Crystal record: ScGeBi3S7 (P3m1)

ScGeBi3S7 was built from ScGeBi3Te7 (P3m1; itself made from GeBi4Te7 by substitution) by replacing Te by S.

How was it computed?
We optimised the atoms and lattice with plane-wave r2SCAN+rVV10 in VASP, keeping the symmetry. We then ran the hybrid HSE06 (VASP) on the result. For comparison we relaxed it with rev-vdW-DF2 (VASP).

Computing times, on virtual CPUs of a shared AMD EPYC server
Method | k-points | One run
r2SCAN+rVV10 (VASP) | 8×8×1 | not given
rev-vdW-DF2 (VASP) | 8×8×1 | not given
GLLB-SC (GPAW) | 8×8×1 | 3.2 min on 2 CPUs
HSE06 (VASP) | 4×4×1 | not given
One run is the wall time to compute the 12-atom cell from scratch, at fixed geometry with those k-points, plus any analysis of its bands, orbitals and charges, which differs between methods.

Spin-orbit coupling is left out of the properties listed below, though the crystal holds Bi. The formation energy's elemental references include the S8 molecule.

What does the calculation predict?
Method | Band gap (eV) | Formation energy (eV/atom) | Volume per atom (Å³) | Harmonic-mean electron mass (m_e)
r2SCAN+rVV10 | 1.16 | −0.771 | 24.04 | 0.254
HSE06 | 1.42 | n/a | n/a | n/a
rev-vdW-DF2 | 0.89 | −0.759 | 24.05 | 0.243

In r2SCAN+rVV10 the gap is direct; the valence edge is mainly S p; the conduction edge is mainly Bi p, Ge p and S s.

Where are the atoms?
data_ScGeBi3S7
_symmetry_space_group_name_H-M 'P3m1'
_symmetry_Int_Tables_number 156
_cell_length_a 3.915
_cell_length_b 3.915
_cell_length_c 21.738
_cell_angle_alpha 90
_cell_angle_beta 90
_cell_angle_gamma 120
loop_
_atom_site_label
_atom_site_fract_x
_atom_site_fract_y
_atom_site_fract_z
Sc1 0.6667 0.3333 0.5861
Ge1 0 0 0.998
S1 0.3333 0.6667 0.9298
S2 0 0 0.5119
S3 0 0 0.7722
S4 0 0 0.2246
S5 0.6667 0.3333 0.0682
S6 0.6667 0.3333 0.354
S7 0.3333 0.6667 0.6376
Bi1 0.6667 0.3333 0.8402
Bi2 0.3333 0.6667 0.4216
Bi3 0.3333 0.6667 0.1558